Relaxed structures: CrAu6In

In CrAu6In, one Cr atom in 4 was replaced by Fe or Co. All runs used one cell of 32 atoms, in which the atoms and the lattice relaxed.

CrAu6In (P4/mmm), spin-polarized, not the ground state, relaxed in HSE06:
{"group": "P4/mmm", "cell": {"a": 4.191, "c": 8.132}, "sites": [["Au", "1c", 0.5, 0.5, 0], ["Au", "1d", 0.5, 0.5, 0.5], ["Au", "4i", 0, 0.5, 0.244], ["Cr", "1a", 0, 0, 0], ["In", "1b", 0, 0, 0.5]]}

Fe substituting for Cr in CrAu6In (P4/mmm), 1 in 4, spin-polarized, not the ground state, relaxed in r2SCAN:
{"group": "I4/mmm", "cell": {"a": 8.357, "c": 16.218}, "sites": [["Au", "8f", 0.25, 0.25, 0.25], ["Au", "8h", 0.2456, 0.2456, 0.5], ["Au", "16n", 0, 0.2464, 0.1178], ["Au", "16n", 0, 0.2517, 0.3772], ["Cr", "2b", 0, 0, 0.5], ["Cr", "4c", 0, 0.5, 0], ["Fe", "2a", 0, 0, 0], ["In", "4d", 0, 0.5, 0.25], ["In", "4e", 0, 0, 0.2492]]}

Fe substituting for Cr in CrAu6In (P4/mmm), 1 in 4, spin-polarized, not the ground state, relaxed in PBEsol:
{"group": "I4/mmm", "cell": {"a": 8.248, "c": 16.122}, "sites": [["Au", "8f", 0.25, 0.25, 0.25], ["Au", "8h", 0.2481, 0.2481, 0.5], ["Au", "16n", 0, 0.2474, 0.1184], ["Au", "16n", 0, 0.2511, 0.3785], ["Cr", "2b", 0, 0, 0.5], ["Cr", "4c", 0, 0.5, 0], ["Fe", "2a", 0, 0, 0], ["In", "4d", 0, 0.5, 0.25], ["In", "4e", 0, 0, 0.2495]]}

Fe substituting for Cr in CrAu6In (P4/mmm), 1 in 4, spin-polarized, not the ground state, relaxed in r2SCAN+rVV10:
{"group": "I4/mmm", "cell": {"a": 8.309, "c": 16.119}, "sites": [["Au", "8f", 0.25, 0.25, 0.25], ["Au", "8h", 0.2466, 0.2466, 0.5], ["Au", "16n", 0, 0.2469, 0.1184], ["Au", "16n", 0, 0.2513, 0.3774], ["Cr", "2b", 0, 0, 0.5], ["Cr", "4c", 0, 0.5, 0], ["Fe", "2a", 0, 0, 0], ["In", "4d", 0, 0.5, 0.25], ["In", "4e", 0, 0, 0.2493]]}

Fe substituting for Cr in CrAu6In (P4/mmm), 1 in 4, spin-polarized, not the ground state, relaxed in HSE06:
{"group": "I4/mmm", "cell": {"a": 8.383, "c": 16.21}, "sites": [["Au", "8f", 0.25, 0.25, 0.25], ["Au", "8h", 0.2471, 0.2471, 0.5], ["Au", "16n", 0, 0.2469, 0.1193], ["Au", "16n", 0, 0.2512, 0.377], ["Cr", "2b", 0, 0, 0.5], ["Cr", "4c", 0, 0.5, 0], ["Fe", "2a", 0, 0, 0], ["In", "4d", 0, 0.5, 0.25], ["In", "4e", 0, 0, 0.2495]]}

Co substituting for Cr in CrAu6In (P4/mmm), 1 in 4, spin-polarized, not the ground state, relaxed in r2SCAN:
{"group": "I4/mmm", "cell": {"a": 8.361, "c": 16.173}, "sites": [["Au", "8f", 0.25, 0.25, 0.25], ["Au", "8h", 0.2477, 0.2477, 0.5], ["Au", "16n", 0, 0.2466, 0.1188], ["Au", "16n", 0, 0.2514, 0.3778], ["Co", "2a", 0, 0, 0], ["Cr", "2b", 0, 0, 0.5], ["Cr", "4c", 0, 0.5, 0], ["In", "4d", 0, 0.5, 0.25], ["In", "4e", 0, 0, 0.2498]]}

Co substituting for Cr in CrAu6In (P4/mmm), 1 in 4, spin-polarized, not the ground state, relaxed in PBEsol:
{"group": "I4/mmm", "cell": {"a": 8.242, "c": 16.097}, "sites": [["Au", "8f", 0.25, 0.25, 0.25], ["Au", "8h", 0.249, 0.249, 0.5], ["Au", "16n", 0, 0.2466, 0.1184], ["Au", "16n", 0, 0.2513, 0.3787], ["Co", "2a", 0, 0, 0], ["Cr", "2b", 0, 0, 0.5], ["Cr", "4c", 0, 0.5, 0], ["In", "4d", 0, 0.5, 0.25], ["In", "4e", 0, 0, 0.2498]]}

Co substituting for Cr in CrAu6In (P4/mmm), 1 in 4, spin-polarized, not the ground state, relaxed in r2SCAN+rVV10:
{"group": "I4/mmm", "cell": {"a": 8.312, "c": 16.078}, "sites": [["Au", "8f", 0.25, 0.25, 0.25], ["Au", "8h", 0.2483, 0.2483, 0.5], ["Au", "16n", 0, 0.2469, 0.1193], ["Au", "16n", 0, 0.2511, 0.3778], ["Co", "2a", 0, 0, 0], ["Cr", "2b", 0, 0, 0.5], ["Cr", "4c", 0, 0.5, 0], ["In", "4d", 0, 0.5, 0.25], ["In", "4e", 0, 0, 0.2499]]}

Co substituting for Cr in CrAu6In (P4/mmm), 1 in 4, spin-polarized, not the ground state, relaxed in HSE06:
{"group": "I4/mmm", "cell": {"a": 8.377, "c": 16.208}, "sites": [["Au", "8f", 0.25, 0.25, 0.25], ["Au", "8h", 0.2492, 0.2492, 0.5], ["Au", "16n", 0, 0.2472, 0.1203], ["Au", "16n", 0, 0.2509, 0.3775], ["Co", "2a", 0, 0, 0], ["Cr", "2b", 0, 0, 0.5], ["Cr", "4c", 0, 0.5, 0], ["In", "4d", 0, 0.5, 0.25], ["In", "4e", 0, 0, 0.25]]}
